SnC2SiO8 (Imm2)

SnC2SiO8 was derived from SnGe2SiO8 (Imm2; itself made from SiO2 by substitution) by replacing Ge by C.

How was it computed?
PBEsol: plane-wave DFT (VASP), gave the structure
HSE06@PBE: hybrid DFT (GPAW), at the PBEsol geometry
r2SCAN+D3(BJ): meta-GGA DFT (VASP), at the PBEsol geometry

Computing times, on virtual CPUs of a shared server
Method | k-points | One run
PBEsol (VASP) | 6×6×6 | not given
r2SCAN+D3(BJ) (VASP) | 6×6×6 | not given
HSE06@PBE (GPAW) | 3×3×3 | 2.3 min on 4 CPUs
One run is the wall time to compute the 12-atom cell from scratch, at fixed geometry with those k-points, plus any analysis of its bands, orbitals and charges, which differs between methods.

An atom moved by 2.2 Å as the cell relaxed, so its bonds may not be those that it was built with. The cell's proportions changed by 45% as it relaxed. The formation energy's elemental references include diamond-cubic C.

Where are the atoms?
{"space_group": "Imm2 (No. 44)", "abc_angstrom": [5.801, 6.175, 7.708], "angles": [90, 90, 90], "sites": [["O", "4d", 0, 0.3105, 0.9951], ["O", "4c", 0.2394, 0, 0.796], ["O", "4d", 0, 0.2072, 0.5502], ["O", "4c", 0.2019, 0, 0.2244], ["Si", "2a", 0, 0, 0.6854], ["C", "2b", 0.5, 0, 0.499], ["C", "2a", 0, 0, 0.2258], ["Sn", "2b", 0, 0.5, 0.4581]]}

What does the calculation predict?
Band gap (eV): PBEsol gives 2.23, HSE06@PBE gives 4.22, r2SCAN+D3(BJ) gives 2.98
Formation energy (eV/atom): PBEsol gives −1.609
Volume per atom (Å³): PBEsol gives 11.51
Mean static permittivity: PBEsol gives 7.3
Bulk modulus (GPa): PBEsol gives 98
Harmonic-mean electron mass (m_e): PBEsol gives 0.408, r2SCAN+D3(BJ) gives 0.430

In PBEsol the gap is direct; the valence edge is mainly O p; the conduction edge is mainly Sn s and O s.

What is known of its stability?
At 0 K, PBEsol finds no imaginary vibration at the zone centre.